Relaxed structures: SiS2

In SiS2, a fraction x of the S atoms was replaced by Te. Every composition used one cell of 6 atoms with 4 of these sites, and the atoms and the lattice relaxed.

SiTeS (I212121), relaxed in LDA (ABINIT):
{"group": "I2_12_12_1", "cell": {"a": 5.561, "b": 6.046, "c": 9.351}, "sites": [["S", "4b", 0.25, 0.4553, 0.5], ["Si", "4c", 0, 0.25, 0.615], ["Te", "4a", 0.2262, 0, 0.25]]}

Si2Te3S (C2), relaxed in LDA (ABINIT):
{"group": "C2", "cell": {"a": 11.114, "b": 6.039, "c": 5.866, "beta": 119.7}, "sites": [["S", "2a", 0, 0.6521, 0], ["Si", "4c", 0.1192, 0.8618, 0.8904], ["Te", "2b", 0, 0.1146, 0.5], ["Te", "4c", 0.2476, 0.1299, 0.2613]]}

SiTe2 (I-42d), relaxed in LDA (ABINIT) (doubtful: it relaxed to a cell whose proportions differ from the given one's by over 8%):
{"group": "I-42d", "cell": {"a": 6.029, "c": 10.182}, "sites": [["Si", "4a", 0, 0, 0], ["Te", "8d", 0.242, 0.75, 0.625]]}
